Relaxed structures: TiZnGa

Films of TiZnGa with (11-20) faces were cut to different thicknesses. Each has the bulk's composition, and bare surfaces. The in-plane lattice was held at the bulk's, and all atoms relaxed.

TiZnGa (P-6m2), relaxed in r2SCAN+SOC:
{"group": "P-6m2", "cell": {"a": 4.199, "c": 2.959}, "sites": [["Ga", "1f", "2/3", "1/3", 0.5], ["Ti", "1a", 0, 0, 0], ["Zn", "1d", "1/3", "2/3", 0.5]]}

The (11-20) surface of TiZnGa (P-6m2), 4.2 Å film, relaxed in r2SCAN:
6
Lattice="7.2726 0 0 0 2.9586 0 0 0 15.0899" pbc="T T F"
Zn 1.407 1.479 6.223
Ga 5.847 1.479 6.313
Ti 3.655 0 6.972
Ti 0.019 0 8.118
Ga 2.21 1.479 8.777
Zn 5.044 1.479 8.867

The (11-20) surface of TiZnGa (P-6m2), 4.2 Å film, relaxed in PBEsol:
6
Lattice="7.2397 0 0 0 2.9353 0 0 0 15.0899" pbc="T T F"
Zn 1.403 1.468 6.223
Ga 5.82 1.468 6.302
Ti 3.636 0 6.99
Ti 0.016 0 8.1
Ga 2.2 1.468 8.788
Zn 5.023 1.468 8.867

The (11-20) surface of TiZnGa (P-6m2), 4.2 Å film, relaxed in r2SCAN+SOC:
6
Lattice="7.2721 0 0 0 2.9587 0 0 0 15.0899" pbc="T T F"
Zn 1.407 1.479 6.223
Ga 5.846 1.479 6.313
Ti 3.655 0 6.972
Ti 0.019 0 8.118
Ga 2.21 1.479 8.777
Zn 5.043 1.479 8.867

The (11-20) surface of TiZnGa (P-6m2), 8.4 Å film, relaxed in r2SCAN:
12
Lattice="7.2726 0 0 0 2.9586 0 0 0 19.2697" pbc="T T F"
Zn 1.319 1.479 6.251
Ga 5.943 1.479 6.366
Ti 3.649 0 6.63
Ti 0.001 0 8.424
Ga 2.413 1.479 8.576
Zn 4.857 1.479 8.627
Zn 1.221 1.479 10.642
Ga 6.05 1.479 10.694
Ti 3.637 0 10.845
Ti 0.012 0 12.64
Ga 2.306 1.479 12.903
Zn 4.955 1.479 13.019

The (11-20) surface of TiZnGa (P-6m2), 8.4 Å film, relaxed in PBEsol:
12
Lattice="7.2397 0 0 0 2.9353 0 0 0 19.2697" pbc="T T F"
Zn 1.307 1.468 6.275
Ga 5.921 1.468 6.38
Ti 3.631 0 6.644
Ti 0.001 0 8.446
Ga 2.402 1.468 8.58
Zn 4.837 1.468 8.628
Zn 1.217 1.468 10.642
Ga 6.022 1.468 10.69
Ti 3.621 0 10.823
Ti 0.011 0 12.626
Ga 2.301 1.468 12.889
Zn 4.927 1.468 12.995

The (11-20) surface of TiZnGa (P-6m2), 8.4 Å film, relaxed in r2SCAN+SOC:
12
Lattice="7.2721 0 0 0 2.9587 0 0 0 19.2697" pbc="T T F"
Zn 1.319 1.479 6.252
Ga 5.942 1.479 6.367
Ti 3.649 0 6.63
Ti 0.001 0 8.424
Ga 2.413 1.479 8.576
Zn 4.857 1.479 8.628
Zn 1.221 1.479 10.642
Ga 6.049 1.479 10.694
Ti 3.637 0 10.845
Ti 0.012 0 12.639
Ga 2.306 1.479 12.902
Zn 4.955 1.479 13.018

The (11-20) surface of TiZnGa (P-6m2), 12.5 Å film, relaxed in r2SCAN:
18
Lattice="7.2726 0 0 0 2.9586 0 0 0 23.4496" pbc="T T F"
Zn 1.315 1.479 6.24
Ga 5.957 1.479 6.351
Ti 3.65 0 6.623
Ti 0.001 0 8.468
Ga 2.399 1.479 8.556
Zn 4.864 1.479 8.595
Ti 3.631 0 10.697
Zn 1.209 1.479 10.655
Ga 6.064 1.479 10.674
Ti 7.267 0 12.753
Ga 2.428 1.479 12.776
Zn 4.845 1.479 12.795
Zn 1.228 1.479 14.855
Ga 6.035 1.479 14.893
Ti 3.637 0 14.982
Ti 0.014 0 16.826
Ga 2.321 1.479 17.098
Zn 4.951 1.479 17.209

The (11-20) surface of TiZnGa (P-6m2), 12.5 Å film, relaxed in PBEsol:
18
Lattice="7.2397 0 0 0 2.9353 0 0 0 23.4496" pbc="T T F"
Zn 1.304 1.468 6.273
Ga 5.933 1.468 6.373
Ti 3.632 0 6.648
Ti 0.001 0 8.491
Ga 2.388 1.468 8.57
Zn 4.843 1.468 8.607
Ti 3.616 0 10.698
Zn 1.205 1.468 10.662
Ga 6.038 1.468 10.679
Ti 7.235 0 12.751
Ga 2.418 1.468 12.77
Zn 4.825 1.468 12.788
Zn 1.223 1.468 14.842
Ga 6.008 1.468 14.879
Ti 3.621 0 14.958
Ti 0.012 0 16.801
Ga 2.313 1.468 17.076
Zn 4.924 1.468 17.177

The (11-20) surface of TiZnGa (P-6m2), 12.5 Å film, relaxed in r2SCAN+SOC:
18
Lattice="7.2721 0 0 0 2.9587 0 0 0 23.4496" pbc="T T F"
Zn 1.315 1.479 6.241
Ga 5.957 1.479 6.353
Ti 3.65 0 6.624
Ti 0.001 0 8.467
Ga 2.399 1.479 8.556
Zn 4.864 1.479 8.596
Ti 3.63 0 10.697
Zn 1.208 1.479 10.655
Ga 6.064 1.479 10.674
Ti 7.266 0 12.752
Ga 2.428 1.479 12.775
Zn 4.844 1.479 12.795
Zn 1.228 1.479 14.854
Ga 6.035 1.479 14.893
Ti 3.637 0 14.982
Ti 0.014 0 16.826
Ga 2.321 1.479 17.096
Zn 4.951 1.479 17.209

The (11-20) surface of TiZnGa (P-6m2), 16.7 Å film, relaxed in r2SCAN:
24
Lattice="7.2726 0 0 0 2.9586 0 0 0 27.6294" pbc="T T F"
Zn 1.313 1.479 6.234
Ga 5.958 1.479 6.346
Ti 3.651 0 6.615
Ti 0.001 0 8.461
Ga 2.398 1.479 8.547
Zn 4.863 1.479 8.588
Zn 1.209 1.479 10.646
Ti 3.629 0 10.689
Ga 6.071 1.479 10.66
Ti 0.001 0 12.767
Ga 2.419 1.479 12.761
Zn 4.85 1.479 12.764
Ti 3.637 0 14.863
Zn 1.213 1.479 14.866
Ga 6.055 1.479 14.868
Ti 7.265 0 16.941
Ga 2.435 1.479 16.969
Zn 4.845 1.479 16.984
Zn 1.227 1.479 19.042
Ga 6.035 1.479 19.082
Ti 3.637 0 19.169
Ti 0.015 0 21.015
Ga 2.322 1.479 21.283
Zn 4.95 1.479 21.395

The (11-20) surface of TiZnGa (P-6m2), 16.7 Å film, relaxed in PBEsol:
24
Lattice="7.2397 0 0 0 2.9353 0 0 0 27.6294" pbc="T T F"
Zn 1.303 1.468 6.276
Ga 5.933 1.468 6.377
Ti 3.632 0 6.649
Ti 0.001 0 8.494
Ga 2.387 1.468 8.571
Zn 4.842 1.468 8.609
Ti 3.614 0 10.7
Zn 1.205 1.468 10.662
Ga 6.044 1.468 10.675
Ti 0.002 0 12.771
Ga 2.409 1.468 12.766
Zn 4.829 1.468 12.768
Ti 3.622 0 14.858
Zn 1.209 1.468 14.861
Ga 6.029 1.468 14.863
Ti 7.234 0 16.929
Ga 2.425 1.468 16.954
Zn 4.824 1.468 16.968
Zn 1.222 1.468 19.02
Ti 3.62 0 19.136
Ga 6.007 1.468 19.058
Ti 0.012 0 20.98
Ga 2.313 1.468 21.252
Zn 4.922 1.468 21.354

The (11-20) surface of TiZnGa (P-6m2), 16.7 Å film, relaxed in r2SCAN+SOC:
24
Lattice="7.2721 0 0 0 2.9587 0 0 0 27.6294" pbc="T T F"
Zn 1.313 1.479 6.235
Ga 5.958 1.479 6.347
Ti 3.651 0 6.616
Ti 0.001 0 8.461
Ga 2.398 1.479 8.548
Zn 4.863 1.479 8.589
Zn 1.209 1.479 10.646
Ti 3.629 0 10.689
Ga 6.071 1.479 10.661
Ti 0.001 0 12.767
Ga 2.419 1.479 12.761
Zn 4.849 1.479 12.764
Ti 3.637 0 14.863
Zn 1.213 1.479 14.865
Ga 6.055 1.479 14.868
Ti 7.265 0 16.94
Ga 2.435 1.479 16.969
Zn 4.845 1.479 16.983
Zn 1.227 1.479 19.041
Ga 6.034 1.479 19.082
Ti 3.637 0 19.169
Ti 0.015 0 21.014
Ga 2.322 1.479 21.282
Zn 4.95 1.479 21.395
